Crystal record: LaInSiGe (P3m1)

This crystal was modelled from LaAlSi2 (P-3m1) by replacing Al by In, then replacing 50% of the Si by Ge in an ordered pattern.

Method
We optimised the atoms and lattice with plane-wave r2SCAN, keeping the symmetry. For comparison we relaxed it with the hybrid HSE06 and PBEsol.

Computing times, on virtual CPUs of a shared AMD EPYC server
Method | k-points | One run
r2SCAN | 11×11×4 | 93 s on 1 CPU
PBEsol | 11×11×4 | 64 s on 1 CPU
r2SCAN+SOC | 11×11×4 | 2.4 min on 2 CPUs
HSE12 | 9×9×3 | 73 s on 6 CPUs
HSE06 | 9×9×3 | 67 s on 6 CPUs
One run is the wall time to compute the 8-atom cell from scratch, at fixed geometry with those k-points, plus any analysis of its bands, orbitals and charges, which differs between methods.

HSE06 tends to make a metal's bands too wide and its moments too large, so a GGA is often nearer to measurement. The density of states is a broadened average over interpolated bands, and can be 20% or more from the value at the Fermi level itself.

Structure
The crystal is trigonal (P3m1). Its primitive cell in JSON:
{"lattice_angstrom": [[0.0, -3.7969, 2.1921], [0.0, 3.7969, 2.1921], [-11.7529, 0.0, 0.0]], "species": ["In", "In", "Ge", "Ge", "Si", "Si", "La", "La"], "fractional": [[0.3333, 0.6667, 0.4148], [0.6667, 0.3333, 0.5919], [0.3333, 0.6667, 0.0085], [0.6667, 0.3333, 0.3393], [0.6667, 0.3333, 0.9895], [0.3333, 0.6667, 0.658], [0.0, 0.0, 0.1732], [0.0, 0.0, 0.8247]]}

Stability
At 0 K, r2SCAN finds no imaginary vibration at the zone centre. Its r2SCAN energy of mixing from LaInSi2 and LaInGe2 in the P-3m1 structure is +6 meV/atom.

Properties
Formation energy (eV/atom): r2SCAN gives −0.504, HSE06 gives −0.487, PBEsol gives −0.467
Volume per atom (Å³): r2SCAN gives 24.46, HSE06 gives 24.29, PBEsol gives 23.59
Bulk modulus (GPa): HSE06 gives 66, PBEsol gives 69
Density of states within 0.4 eV of E_F (states/eV per atom): r2SCAN gives 0.35, HSE06 gives 0.27, PBEsol gives 0.39

It has no band gap in r2SCAN. It has none in HSE12 or HSE06 either.